Relaxed structures: LaIrZn

In LaIrZn, one Zn atom in 9 was replaced by Al or Ga. All runs used one cell of 27 atoms, in which the atoms and the lattice relaxed.

LaIrZn (P31m), relaxed in r2SCAN (VASP):
{"group": "P31m", "cell": {"a": 7.302, "c": 4.064}, "sites": [["Ir", "1a", 0, 0, 0.9993], ["Ir", "2b", "1/3", "2/3", 0.5005], ["La", "3c", 0, 0.4153, 0.0001], ["Zn", "3c", 0, 0.7691, 0.4998]]}

LaIrZn (P31m), relaxed in PBEsol (VASP):
{"group": "P31m", "cell": {"a": 7.202, "c": 4.039}, "sites": [["Ir", "1a", 0, 0, 0.0007], ["Ir", "2b", "1/3", "2/3", 0.4995], ["La", "3c", 0, 0.5856, 0.9998], ["Zn", "3c", 0, 0.234, 0.5003]]}

Al substituting for Zn in LaIrZn (P31m), 1 in 9, relaxed in r2SCAN (VASP):
27
Lattice="7.3122 0.0109 4.071 -3.6466 6.3161 4.0709 -3.6656 -6.3271 4.071" pbc="T T T"
Zn -0.87 -1.46 2.039
Zn 1.699 0.023 2.039
Al -0.838 1.451 2.054
La 1.519 -2.632 4.044
Ir -0.041 0.07 4.037
La -2.132 -3.688 4.063
La -3.064 -0.031 4.085
La 4.26 0.002 4.063
La 1.558 2.638 4.085
La -2.138 3.703 4.12
Ir 0.005 -4.202 6.082
Ir -3.707 -2.266 6.123
Ir 3.637 -2.106 6.082
Zn -0.818 -1.458 6.088
Zn 1.671 -0.02 6.088
Zn -0.841 1.457 6.095
Ir -3.671 2.084 6.104
Ir 3.816 2.078 6.123
Ir 0.031 4.221 6.104
La 1.509 -2.614 8.119
La -3.034 -0.015 8.134
Ir -0.002 0.003 8.135
La 1.53 2.62 8.134
Ir 3.599 -6.234 8.194
Zn -0.831 -1.421 10.198
Zn 1.646 0.009 10.198
Zn -0.848 1.468 10.174

Al substituting for Zn in LaIrZn (P31m), 1 in 9, relaxed in PBEsol (VASP):
27
Lattice="7.2124 0.0142 4.0464 -3.5941 6.2251 4.0468 -3.6185 -6.239 4.0464" pbc="T T T"
Zn -0.866 -1.457 2.023
Zn 1.695 0.022 2.023
Al -0.833 1.442 2.037
La -2.106 -3.643 4.031
La 1.49 -2.58 4.027
La 4.208 0.002 4.031
Ir -0.038 0.065 4.023
La -3.014 -0.031 4.064
La 1.534 2.595 4.064
La -2.11 3.654 4.088
Ir -0.001 -4.145 6.047
Ir 3.59 -2.071 6.047
Ir -3.643 -2.202 6.084
Zn -0.839 -1.457 6.057
Zn 1.681 -0.002 6.057
Zn -0.842 1.459 6.066
Ir -3.611 2.06 6.069
Ir 3.728 2.054 6.084
Ir 0.021 4.157 6.069
Ir 3.552 -6.152 8.131
La 1.485 -2.571 8.07
La -2.985 -0.014 8.09
Ir 0 -0.001 8.089
La 1.504 2.578 8.09
Zn -0.829 -1.442 10.135
Zn 1.663 -0.003 10.135
Zn -0.846 1.465 10.11

Ga substituting for Zn in LaIrZn (P31m), 1 in 9, relaxed in r2SCAN (VASP):
27
Lattice="7.3195 0.0113 4.0589 -3.65 6.3221 4.059 -3.6695 -6.3332 4.0589" pbc="T T T"
Ir -0.038 0.065 0.041
Zn -0.845 -1.494 2.03
Zn 1.716 -0.015 2.03
Ga -0.849 1.471 2.035
La 1.521 -2.635 4.045
Ir -0.036 0.063 4.024
La -2.14 -3.702 4.061
La -3.054 -0.015 4.058
La 4.276 0.002 4.061
La 1.54 2.637 4.058
La -2.127 3.685 4.078
Ir 0.006 -4.21 6.075
Ir -3.681 -2.163 6.094
Ir 3.643 -2.11 6.075
Zn -0.82 -1.449 6.07
Zn 1.664 -0.014 6.07
Zn -0.84 1.455 6.086
Ir -3.665 2.112 6.085
Ir 3.714 2.106 6.094
Ir 0.004 4.23 6.085
La 1.517 -2.627 8.111
La -3.027 -0.007 8.114
Ir 0 0.001 8.124
La 1.52 2.618 8.114
Zn -0.845 1.463 10.15
Zn -0.824 -1.453 10.173
Zn 1.67 -0.013 10.173

Ga substituting for Zn in LaIrZn (P31m), 1 in 9, relaxed in PBEsol (VASP):
27
Lattice="7.2192 0.0096 4.0339 -3.6008 6.2368 4.0332 -3.6179 -6.2472 4.0339" pbc="T T T"
Ir -0.032 0.056 0.035
Zn -0.851 -1.488 2.016
Zn 1.714 -0.007 2.016
Ga -0.848 1.468 2.021
La -2.112 -3.656 4.032
La 1.495 -2.589 4.023
La -3.006 -0.015 4.035
La 4.222 0.001 4.032
Ir -0.031 0.054 4.004
La 1.516 2.595 4.035
La -2.105 3.645 4.051
Ir 0.003 -4.156 6.038
Ir 3.598 -2.081 6.038
Zn -0.833 -1.452 6.034
Zn 1.674 -0.004 6.034
Zn -0.841 1.457 6.049
Ir -3.61 2.076 6.048
Ir 0.008 4.165 6.048
Ir -3.624 -2.129 6.056
Ir 3.656 2.074 6.056
La 1.491 -2.583 8.059
La -2.98 -0.007 8.066
Ir 0.001 -0.002 8.072
La 1.496 2.577 8.066
Zn -0.83 -1.457 10.107
Zn 1.677 -0.01 10.107
Zn -0.844 1.461 10.086
